Relaxed structures: Ca3V2O7

In Ca3V2O7, every V atom was replaced by Ti, Sn or Re. Each began in the structure of Ca3V2O7, and the atoms and the lattice relaxed within its symmetry.

Ca3V2O7 (I4/mmm), unstable to distortion according to a learned potential, relaxed in OFR2 (VASP):
{"group": "I4/mmm", "cell": {"a": 3.729, "c": 19.407}, "sites": [["Ca", "2a", 0, 0, 0], ["Ca", "4e", 0, 0, 0.1864], ["O", "2b", 0, 0, 0.5], ["O", "4e", 0, 0, 0.3017], ["O", "8g", 0, 0.5, 0.0972], ["V", "4e", 0, 0, 0.4024]]}

Ca3Ti2O7 (I4/mmm), unstable to distortion according to a learned potential, relaxed in r2SCAN (our DFT code):
{"group": "I4/mmm", "cell": {"a": 3.842, "c": 19.48}, "sites": [["Ca", "2a", 0, 0, 0], ["Ca", "4e", 0, 0, 0.1851], ["O", "2b", 0, 0, 0.5], ["O", "4e", 0, 0, 0.3003], ["O", "8g", 0, 0.5, 0.0987], ["Ti", "4e", 0, 0, 0.3993]]}

Ca3Ti2O7 (I4/mmm), unstable to distortion according to a learned potential, relaxed in PBEsol (our DFT code):
{"group": "I4/mmm", "cell": {"a": 3.831, "c": 19.376}, "sites": [["Ca", "2a", 0, 0, 0], ["Ca", "4e", 0, 0, 0.185], ["O", "2b", 0, 0, 0.5], ["O", "4e", 0, 0, 0.2999], ["O", "8g", 0, 0.5, 0.0988], ["Ti", "4e", 0, 0, 0.3991]]}

Ca3Ti2O7 (I4/mmm), unstable to distortion according to a learned potential, relaxed in OFR2 (VASP):
{"group": "I4/mmm", "cell": {"a": 3.833, "c": 19.42}, "sites": [["Ca", "2a", 0, 0, 0], ["Ca", "4e", 0, 0, 0.185], ["O", "2b", 0, 0, 0.5], ["O", "4e", 0, 0, 0.3], ["O", "8g", 0, 0.5, 0.0987], ["Ti", "4e", 0, 0, 0.3992]]}

Ca3Sn2O7 (I4/mmm), unstable to distortion according to a learned potential, relaxed in PBEsol (our DFT code):
{"group": "I4/mmm", "cell": {"a": 4.024, "c": 19.782}, "sites": [["Ca", "2a", 0, 0, 0], ["Ca", "4e", 0, 0, 0.1866], ["O", "2b", 0, 0, 0.5], ["O", "4e", 0, 0, 0.2956], ["O", "8g", 0, 0.5, 0.0997], ["Sn", "4e", 0, 0, 0.3976]]}

Ca3Sn2O7 (I4/mmm), unstable to distortion according to a learned potential, relaxed in OFR2 (VASP):
{"group": "I4/mmm", "cell": {"a": 4.021, "c": 19.816}, "sites": [["Ca", "2a", 0, 0, 0], ["Ca", "4e", 0, 0, 0.1864], ["O", "2b", 0, 0, 0.5], ["O", "4e", 0, 0, 0.2958], ["O", "8g", 0, 0.5, 0.0994], ["Sn", "4e", 0, 0, 0.3978]]}

Ca3Re2O7 (I4/mmm), unstable to distortion according to a learned potential, relaxed in PBEsol (our DFT code):
{"group": "I4/mmm", "cell": {"a": 3.825, "c": 20.181}, "sites": [["Ca", "2a", 0, 0, 0], ["Ca", "4e", 0, 0, 0.1897], ["O", "2b", 0, 0, 0.5], ["O", "4e", 0, 0, 0.2976], ["O", "8g", 0, 0.5, 0.1006], ["Re", "4e", 0, 0, 0.3986]]}

Ca3Re2O7 (I4/mmm), unstable to distortion according to a learned potential, relaxed in OFR2 (VASP):
{"group": "I4/mmm", "cell": {"a": 3.85, "c": 20.256}, "sites": [["Ca", "2a", 0, 0, 0], ["Ca", "4e", 0, 0, 0.1893], ["O", "2b", 0, 0, 0.5], ["O", "4e", 0, 0, 0.2971], ["O", "8g", 0, 0.5, 0.1007], ["Re", "4e", 0, 0, 0.3984]]}

Ca3Sn2O7 (I4/mmm), held on the lattice of Ca3V2O7, relaxed in r2SCAN (our DFT code):
{"group": "I4/mmm", "cell": {"a": 3.738, "c": 19.448}, "sites": [["Ca", "2a", 0, 0, 0], ["Ca", "4e", 0, 0, 0.1873], ["O", "2b", 0, 0, 0.5], ["O", "4e", 0, 0, 0.2949], ["O", "8g", 0, 0.5, 0.0983], ["Sn", "4e", 0, 0, 0.3975]]}

Ca3Sn2O7 (I4/mmm), held on the lattice of Ca3V2O7, relaxed in PBEsol (our DFT code):
{"group": "I4/mmm", "cell": {"a": 3.724, "c": 19.351}, "sites": [["Ca", "2a", 0, 0, 0], ["Ca", "4e", 0, 0, 0.1869], ["O", "2b", 0, 0, 0.5], ["O", "4e", 0, 0, 0.294], ["O", "8g", 0, 0.5, 0.098], ["Sn", "4e", 0, 0, 0.397]]}

Ca3Sn2O7 (I4/mmm), held on the lattice of Ca3V2O7, relaxed in OFR2 (VASP):
{"group": "I4/mmm", "cell": {"a": 3.729, "c": 19.402}, "sites": [["Ca", "2a", 0, 0, 0], ["Ca", "4e", 0, 0, 0.1869], ["O", "2b", 0, 0, 0.5], ["O", "4e", 0, 0, 0.2943], ["O", "8g", 0, 0.5, 0.0979], ["Sn", "4e", 0, 0, 0.3972]]}
